Relaxed structures: Cd7S3SeTe3

One point defect at a time was put into Cd7S3SeTe3: Cd vacancy (site 7 of 7); Te vacancy (site 1 of 3); Te vacancy (site 3 of 3). The perfect cell has 42 atoms. Its lattice was held, and the atoms relaxed.

Cd7S3SeTe3 (R3m), relaxed in r2SCAN:
{"group": "R3m", "cell": {"a": 4.385, "c": 75.363}, "sites": [["Cd", "3a", 0, 0, 0.0028], ["Cd", "3a", 0, 0, 0.1413], ["Cd", "3a", 0, 0, 0.293], ["Cd", "3a", 0, 0, 0.4219], ["Cd", "3a", 0, 0, 0.5736], ["Cd", "3a", 0, 0, 0.7124], ["Cd", "3a", 0, 0, 0.8544], ["S", "3a", 0, 0, 0.3882], ["S", "3a", 0, 0, 0.6786], ["S", "3a", 0, 0, 0.9689], ["Se", "3a", 0, 0, 0.8193], ["Te", "3a", 0, 0, 0.1037], ["Te", "3a", 0, 0, 0.2554], ["Te", "3a", 0, 0, 0.5362]]}

Cd7S3SeTe3 (R3m), relaxed in PBEsol:
{"group": "R3m", "cell": {"a": 4.34, "c": 74.723}, "sites": [["Cd", "3a", 0, 0, 0.0028], ["Cd", "3a", 0, 0, 0.1412], ["Cd", "3a", 0, 0, 0.2932], ["Cd", "3a", 0, 0, 0.4218], ["Cd", "3a", 0, 0, 0.5735], ["Cd", "3a", 0, 0, 0.7125], ["Cd", "3a", 0, 0, 0.8543], ["S", "3a", 0, 0, 0.3882], ["S", "3a", 0, 0, 0.6786], ["S", "3a", 0, 0, 0.9689], ["Se", "3a", 0, 0, 0.8194], ["Te", "3a", 0, 0, 0.1038], ["Te", "3a", 0, 0, 0.2555], ["Te", "3a", 0, 0, 0.5363]]}

A neutral Cd vacancy (site 7 of 7) in Cd7S3SeTe3 (R3m), 42-atom cell, spin-polarized, relaxed in r2SCAN:
41
Lattice="-6.5773 -3.7974 0 6.5773 -3.7974 0 2.1924 1.2658 25.121" pbc="T T T"
Cd -2.158 -3.778 0.321
Cd 2.16 -3.778 0.32
Cd 0.001 -0.038 0.32
S -4.384 -2.531 0.859
S 0.001 -2.531 0.888
S 4.386 -2.531 0.859
Cd 2.192 -6.328 3.45
Cd 4.385 -2.532 3.45
S 0 -5.189 4.075
S 4.276 -5.001 4.075
S 2.302 -1.202 4.075
Cd -0.002 -5.073 6.501
Cd 4.375 -5.06 6.501
Cd 2.198 -1.263 6.501
Te -2.179 -3.789 7.789
Te 2.175 -3.789 7.79
Te -0.002 -0.019 7.79
Cd -2.189 -3.795 10.61
Cd 2.189 -3.795 10.611
Cd 0 -0.004 10.611
Se -4.385 -2.532 11.499
Se 0 -2.532 11.512
Se 4.385 -2.532 11.499
Cd -4.385 -2.532 14.134
Cd 0 -2.531 14.146
Cd 4.384 -2.531 14.134
Te 0 -5.066 15.309
Te 4.382 -5.062 15.309
Te 2.195 -1.264 15.311
Cd 0 -5.064 18.13
Cd 4.384 -5.063 18.13
Cd 2.193 -1.265 18.133
Te -2.191 -3.797 19.291
Te 2.192 -3.798 19.292
Te 0 -0.001 19.292
Cd -2.192 -3.797 22.207
Cd 2.193 -3.796 22.208
Cd 0.002 0 22.208
S -4.384 -2.532 22.808
S 0.002 -2.531 22.809
S 4.385 -2.531 22.808

A neutral Cd vacancy (site 7 of 7) in Cd7S3SeTe3 (R3m), 42-atom cell, spin-polarized, relaxed in PBEsol:
41
Lattice="-6.5101 -3.7586 0 6.5101 -3.7586 0 2.17 1.2529 24.9076" pbc="T T T"
Cd -2.116 -3.728 0.322
Cd 2.118 -3.727 0.321
Cd 0.001 -0.061 0.321
S -4.339 -2.505 0.849
S 4.341 -2.505 0.849
S 0.001 -2.505 0.954
Cd 2.17 -6.264 3.416
Cd 4.341 -2.506 3.416
S 0 -5.121 4.032
S 4.245 -4.957 4.032
S 2.267 -1.197 4.033
Cd -0.002 -5.035 6.441
Cd 4.319 -5.002 6.441
Cd 2.186 -1.243 6.441
Te -2.15 -3.747 7.718
Te 2.145 -3.747 7.719
Te -0.002 -0.027 7.719
Cd -2.166 -3.756 10.511
Cd 2.166 -3.756 10.511
Cd 0 -0.005 10.511
Se -4.34 -2.506 11.398
Se 0 -2.506 11.413
Se 4.34 -2.506 11.398
Cd -4.34 -2.506 14.009
Cd 0 -2.505 14.023
Cd 4.339 -2.505 14.009
Te 0 -5.015 15.183
Te 4.337 -5.01 15.183
Te 2.173 -1.251 15.186
Cd 0 -5.013 17.973
Cd 4.339 -5.011 17.973
Cd 2.172 -1.252 17.976
Te -2.168 -3.757 19.134
Te 2.169 -3.759 19.134
Te 0 -0.001 19.134
Cd -2.17 -3.758 22.021
Cd 2.171 -3.757 22.021
Cd 0.001 0 22.021
S -4.339 -2.506 22.616
S 0.002 -2.505 22.617
S 4.34 -2.505 22.616

A neutral Te vacancy (site 1 of 3) in Cd7S3SeTe3 (R3m), 42-atom cell, relaxed in r2SCAN:
41
Lattice="-6.5773 -3.7974 0 6.5773 -3.7974 0 2.1924 1.2658 25.121" pbc="T T T"
Cd -6.549 -3.781 0.133
Cd -2.192 -3.83 0.133
Cd 2.164 -3.781 0.133
S -4.373 -2.525 0.835
S -0.012 -2.525 0.835
S 4.385 -2.545 0.835
Cd -4.383 -2.53 3.417
Cd -0.002 -2.531 3.417
Cd 4.384 -2.533 3.417
S 0 -5.064 4.113
S -2.192 -1.265 4.119
S 2.192 -1.265 4.113
Cd 0 -5.067 6.681
Cd -2.189 -1.264 6.686
Cd 2.19 -1.264 6.681
Te -2.192 -3.799 7.834
Te 2.192 -3.797 7.834
Te 0.001 0.001 7.846
Cd -2.192 -3.798 10.699
Cd 2.192 -3.797 10.699
Cd 0 0 10.717
Se -4.379 -2.528 11.576
Se 0 -2.538 11.576
Se 4.379 -2.528 11.576
Cd -4.414 -2.548 14.252
Cd 0 -2.498 14.252
Cd 4.414 -2.548 14.252
Te 0 -5.062 15.423
Te -2.194 -1.267 15.423
Te 2.194 -1.267 15.423
Cd 6.577 -1.957 18.264
Cd -1.595 -0.921 18.263
Cd 1.594 -0.92 18.264
Te -2.193 -3.798 19.018
Te 2.192 -3.797 19.018
Cd -2.193 -3.797 21.803
Cd 2.192 -3.797 21.803
Cd 0 0 22.39
S -4.389 -2.534 22.672
S 0 -2.527 22.671
S 4.389 -2.534 22.671

A neutral Te vacancy (site 1 of 3) in Cd7S3SeTe3 (R3m), 42-atom cell, relaxed in PBEsol:
41
Lattice="-6.5101 -3.7586 0 6.5101 -3.7586 0 2.17 1.2529 24.9076" pbc="T T T"
Cd -2.17 -3.788 0.124
Cd -6.485 -3.744 0.125
Cd 2.145 -3.744 0.124
S -4.329 -2.499 0.823
S -0.011 -2.5 0.824
S 4.34 -2.518 0.824
Cd -4.338 -2.505 3.382
Cd -0.002 -2.505 3.383
Cd 4.34 -2.507 3.383
S 0 -5.012 4.081
S -2.17 -1.253 4.086
S 2.169 -1.252 4.081
Cd 0 -5.015 6.615
Cd -2.167 -1.251 6.62
Cd 2.167 -1.251 6.615
Te -2.17 -3.76 7.774
Te 2.169 -3.758 7.774
Te 0.001 0.001 7.786
Cd -2.17 -3.759 10.601
Cd 2.17 -3.758 10.601
Cd 0.001 0 10.619
Se -4.334 -2.502 11.486
Se 0 -2.512 11.486
Se 4.334 -2.502 11.486
Cd -4.372 -2.524 14.128
Cd 0 -2.469 14.128
Cd 4.372 -2.524 14.128
Te 0 -5.006 15.313
Te -2.174 -1.255 15.313
Te 2.174 -1.255 15.313
Cd 6.509 -1.947 18.132
Cd -1.571 -0.907 18.133
Cd 1.569 -0.906 18.132
Te -2.171 -3.759 18.839
Te 2.169 -3.759 18.839
Cd -2.17 -3.759 21.618
Cd 2.17 -3.759 21.618
Cd 0 0 22.198
S -4.338 -2.504 22.466
S 0 -2.509 22.466
S 4.337 -2.504 22.466

A neutral Te vacancy (site 3 of 3) in Cd7S3SeTe3 (R3m), 42-atom cell, relaxed in r2SCAN:
41
Lattice="-6.5773 -3.7974 0 6.5773 -3.7974 0 2.1924 1.2658 25.121" pbc="T T T"
Cd -2.193 -3.798 0.259
Cd 2.192 -3.797 0.259
Cd 0 0 0.289
S -4.375 -2.526 0.962
S -0.001 -2.543 0.962
S 4.375 -2.527 0.962
Cd 0 -2.554 3.54
Cd -4.366 -2.521 3.54
Cd 4.365 -2.521 3.54
S 0 -5.108 4.249
S -2.154 -1.244 4.249
S 2.153 -1.244 4.249
Cd 0 -5.744 6.798
Cd -1.603 -0.925 6.798
Cd 1.602 -0.925 6.798
Te -2.193 -3.797 7.568
Te 2.192 -3.798 7.568
Cd -2.192 -3.797 10.342
Cd 2.193 -3.797 10.342
Cd 0.001 0 11.086
Se 0 -2.585 11.403
Se -4.338 -2.504 11.404
Se 4.339 -2.505 11.403
Cd 0 -2.574 14.081
Cd -4.348 -2.51 14.082
Cd 4.348 -2.51 14.081
Te 0 -5.091 15.235
Te -2.167 -1.251 15.235
Te 2.168 -1.252 15.235
Cd -0.001 -5.065 18.081
Cd -2.19 -1.264 18.081
Cd 2.191 -1.265 18.081
Te -2.193 -3.797 19.23
Te 2.193 -3.798 19.23
Te 0.001 0 19.238
Cd -2.196 -3.796 22.103
Cd 2.192 -3.801 22.103
Cd 0.003 0.002 22.108
S -4.384 -2.531 22.823
S 0 -2.532 22.802
S 4.384 -2.531 22.802

A neutral Te vacancy (site 3 of 3) in Cd7S3SeTe3 (R3m), 42-atom cell, relaxed in PBEsol:
41
Lattice="-6.5101 -3.7586 0 6.5101 -3.7586 0 2.17 1.2529 24.9076" pbc="T T T"
Cd -2.171 -3.759 0.257
Cd 2.169 -3.759 0.257
Cd 0 0 0.285
S -4.331 -2.501 0.959
S -0.001 -2.517 0.959
S 4.33 -2.501 0.959
Cd -4.326 -2.497 3.516
Cd -0.001 -2.524 3.516
Cd 4.324 -2.498 3.516
S -0.001 -5.052 4.223
S -2.136 -1.233 4.223
S 2.134 -1.233 4.223
Cd -0.001 -5.693 6.748
Cd -1.581 -0.913 6.748
Cd 1.579 -0.913 6.748
Te -2.171 -3.759 7.491
Te 2.169 -3.759 7.491
Cd -2.17 -3.758 10.247
Cd 2.17 -3.759 10.247
Cd 0.001 0 10.986
Se 0 -2.566 11.305
Se -4.287 -2.475 11.306
Se 4.288 -2.475 11.305
Cd -4.304 -2.485 13.958
Cd 0.001 -2.546 13.957
Cd 4.306 -2.485 13.957
Te 0 -5.039 15.109
Te -2.145 -1.238 15.109
Te 2.146 -1.239 15.109
Cd 0 -5.013 17.921
Cd -2.167 -1.251 17.921
Cd 2.169 -1.252 17.921
Te -2.17 -3.758 19.067
Te 2.171 -3.759 19.067
Te 0.002 0.001 19.075
Cd -2.173 -3.757 21.91
Cd 2.17 -3.762 21.91
Cd 0.003 0.002 21.916
S -4.339 -2.505 22.628
S 0 -2.506 22.607
S 4.34 -2.505 22.607
